Relaxed structures: Ba3IrO6

Biaxial strain was applied to Ba3IrO6 in the (010) plane. Positive strain is tensile. Indices refer to the conventional cell of the ordered crystal (C2/m). The atoms and the rest of the lattice relaxed, so that the only stress is the imposed one.

Ba3IrO6 (C2/m), spin-polarized, relaxed in HSE06 (VASP):
{"group": "C2/m", "cell": {"a": 10.472, "b": 6.079, "c": 6.298, "beta": 123.33}, "sites": [["Ba", "2a", 0, 0, 0], ["Ba", "4i", 0.2415, 0, 0.7251], ["Ir", "2d", 0, 0.5, 0.5], ["O", "4i", 0.2068, 0.5, 0.797], ["O", "8j", 0.0553, 0.2758, 0.3462]]}

Ba3IrO6 (C2/m), spin-polarized, relaxed in PBEsol (VASP):
{"group": "C2/m", "cell": {"a": 10.376, "b": 6.022, "c": 6.288, "beta": 123.09}, "sites": [["Ba", "2a", 0, 0, 0], ["Ba", "4i", 0.2406, 0, 0.7246], ["Ir", "2d", 0, 0.5, 0.5], ["O", "4i", 0.2083, 0.5, 0.8001], ["O", "8j", 0.0572, 0.273, 0.3465]]}

Ba3IrO6 (C2/m), -2.4% biaxial strain in the (010) plane, spin-polarized, relaxed in HSE06 (VASP):
{"group": "C2/m", "cell": {"a": 10.217, "b": 6.231, "c": 6.147, "beta": 123.29}, "sites": [["Ba", "2a", 0, 0, 0], ["Ba", "4i", 0.2447, 0, 0.7275], ["Ir", "2d", 0, 0.5, 0.5], ["O", "4i", 0.2092, 0.5, 0.8021], ["O", "8j", 0.0556, 0.2797, 0.3427]]}

Ba3IrO6 (C2/m), -2.4% biaxial strain in the (010) plane, spin-polarized, relaxed in PBEsol (VASP):
{"group": "C2/m", "cell": {"a": 10.127, "b": 6.176, "c": 6.136, "beta": 123.09}, "sites": [["Ba", "2a", 0, 0, 0], ["Ba", "4i", 0.2433, 0, 0.7266], ["Ir", "2d", 0, 0.5, 0.5], ["O", "4i", 0.2106, 0.5, 0.8058], ["O", "8j", 0.0574, 0.2767, 0.3434]]}

Ba3IrO6 (C2/m), -2.4% biaxial strain in the (010) plane, spin-polarized, relaxed in r2SCAN (VASP):
{"group": "C2/m", "cell": {"a": 10.246, "b": 6.233, "c": 6.181, "beta": 123.4}, "sites": [["Ba", "2a", 0, 0, 0], ["Ba", "4i", 0.2443, 0, 0.7291], ["Ir", "2d", 0, 0.5, 0.5], ["O", "4i", 0.2105, 0.5, 0.8025], ["O", "8j", 0.0549, 0.2785, 0.3417]]}

Ba3IrO6 (C2/m), -1.2% biaxial strain in the (010) plane, spin-polarized, relaxed in HSE06 (VASP):
{"group": "C2/m", "cell": {"a": 10.343, "b": 6.154, "c": 6.222, "beta": 123.29}, "sites": [["Ba", "2a", 0, 0, 0], ["Ba", "4i", 0.2433, 0, 0.7264], ["Ir", "2d", 0, 0.5, 0.5], ["O", "4i", 0.208, 0.5, 0.7995], ["O", "8j", 0.0556, 0.2778, 0.3446]]}

Ba3IrO6 (C2/m), -1.2% biaxial strain in the (010) plane, spin-polarized, relaxed in PBEsol (VASP):
{"group": "C2/m", "cell": {"a": 10.251, "b": 6.098, "c": 6.212, "beta": 123.09}, "sites": [["Ba", "2a", 0, 0, 0], ["Ba", "4i", 0.2422, 0, 0.7259], ["Ir", "2d", 0, 0.5, 0.5], ["O", "4i", 0.2094, 0.5, 0.8031], ["O", "8j", 0.0575, 0.2748, 0.3452]]}

Ba3IrO6 (C2/m), -1.2% biaxial strain in the (010) plane, spin-polarized, relaxed in r2SCAN (VASP):
{"group": "C2/m", "cell": {"a": 10.371, "b": 6.154, "c": 6.257, "beta": 123.4}, "sites": [["Ba", "2a", 0, 0, 0], ["Ba", "4i", 0.243, 0, 0.7282], ["Ir", "2d", 0, 0.5, 0.5], ["O", "4i", 0.2094, 0.5, 0.8], ["O", "8j", 0.055, 0.2766, 0.3436]]}

Ba3IrO6 (C2/m), +1.2% biaxial strain in the (010) plane, spin-polarized, relaxed in HSE06 (VASP):
{"group": "C2/m", "cell": {"a": 10.594, "b": 6.007, "c": 6.373, "beta": 123.29}, "sites": [["Ba", "2a", 0, 0, 0], ["Ba", "4i", 0.239, 0, 0.7227], ["Ir", "2d", 0, 0.5, 0.5], ["O", "4i", 0.2055, 0.5, 0.7936], ["O", "8j", 0.0548, 0.2738, 0.3473]]}

Ba3IrO6 (C2/m), +1.2% biaxial strain in the (010) plane, spin-polarized, relaxed in PBEsol (VASP):
{"group": "C2/m", "cell": {"a": 10.5, "b": 5.949, "c": 6.363, "beta": 123.09}, "sites": [["Ba", "2a", 0, 0, 0], ["Ba", "4i", 0.2385, 0, 0.7227], ["Ir", "2d", 0, 0.5, 0.5], ["O", "4i", 0.2072, 0.5, 0.7969], ["O", "8j", 0.0567, 0.2711, 0.3475]]}

Ba3IrO6 (C2/m), +1.2% biaxial strain in the (010) plane, spin-polarized, relaxed in r2SCAN (VASP):
{"group": "C2/m", "cell": {"a": 10.623, "b": 6.007, "c": 6.409, "beta": 123.4}, "sites": [["Ba", "2a", 0, 0, 0], ["Ba", "4i", 0.2391, 0, 0.7249], ["Ir", "2d", 0, 0.5, 0.5], ["O", "4i", 0.2071, 0.5, 0.7942], ["O", "8j", 0.0542, 0.2727, 0.3462]]}

Ba3IrO6 (C2/m), +2.4% biaxial strain in the (010) plane, spin-polarized, relaxed in HSE06 (VASP):
{"group": "C2/m", "cell": {"a": 10.719, "b": 5.938, "c": 6.449, "beta": 123.29}, "sites": [["Ba", "2a", 0, 0, 0], ["Ba", "4i", 0.236, 0, 0.7201], ["Ir", "2d", 0, 0.5, 0.5], ["O", "4i", 0.2045, 0.5, 0.7897], ["O", "8j", 0.0536, 0.2718, 0.3479]]}

Ba3IrO6 (C2/m), +2.4% biaxial strain in the (010) plane, spin-polarized, relaxed in PBEsol (VASP):
{"group": "C2/m", "cell": {"a": 10.625, "b": 5.88, "c": 6.438, "beta": 123.09}, "sites": [["Ba", "2a", 0, 0, 0], ["Ba", "4i", 0.2361, 0, 0.7202], ["Ir", "2d", 0, 0.5, 0.5], ["O", "4i", 0.2062, 0.5, 0.7931], ["O", "8j", 0.0558, 0.2692, 0.3481]]}

Ba3IrO6 (C2/m), +2.4% biaxial strain in the (010) plane, spin-polarized, relaxed in r2SCAN (VASP):
{"group": "C2/m", "cell": {"a": 10.749, "b": 5.938, "c": 6.485, "beta": 123.4}, "sites": [["Ba", "2a", 0, 0, 0], ["Ba", "4i", 0.2365, 0, 0.7225], ["Ir", "2d", 0, 0.5, 0.5], ["O", "4i", 0.2062, 0.5, 0.7906], ["O", "8j", 0.0532, 0.2707, 0.3469]]}

Ba3IrO6 (C2/m), +2.4% biaxial strain in the (010) plane, other dimensions held, spin-polarized, relaxed in HSE06 (VASP):
{"group": "C2/m", "cell": {"a": 10.719, "b": 6.079, "c": 6.449, "beta": 123.29}, "sites": [["Ba", "2a", 0, 0, 0], ["Ba", "4i", 0.2373, 0, 0.7168], ["Ir", "2d", 0, 0.5, 0.5], ["O", "4i", 0.204, 0.5, 0.7889], ["O", "8j", 0.0538, 0.2748, 0.3476]]}

Ba3IrO6 (C2/m), +2.4% biaxial strain in the (010) plane, other dimensions held, spin-polarized, relaxed in PBEsol (VASP):
{"group": "C2/m", "cell": {"a": 10.625, "b": 6.022, "c": 6.438, "beta": 123.09}, "sites": [["Ba", "2a", 0, 0, 0], ["Ba", "4i", 0.2369, 0, 0.7169], ["Ir", "2d", 0, 0.5, 0.5], ["O", "4i", 0.206, 0.5, 0.7922], ["O", "8j", 0.0555, 0.2722, 0.3476]]}

Ba3IrO6 (C2/m), +2.4% biaxial strain in the (010) plane, other dimensions held, spin-polarized, relaxed in r2SCAN (VASP):
{"group": "C2/m", "cell": {"a": 10.749, "b": 6.079, "c": 6.485, "beta": 123.4}, "sites": [["Ba", "2a", 0, 0, 0], ["Ba", "4i", 0.2374, 0, 0.7196], ["Ir", "2d", 0, 0.5, 0.5], ["O", "4i", 0.2058, 0.5, 0.7899], ["O", "8j", 0.0532, 0.2737, 0.3465]]}
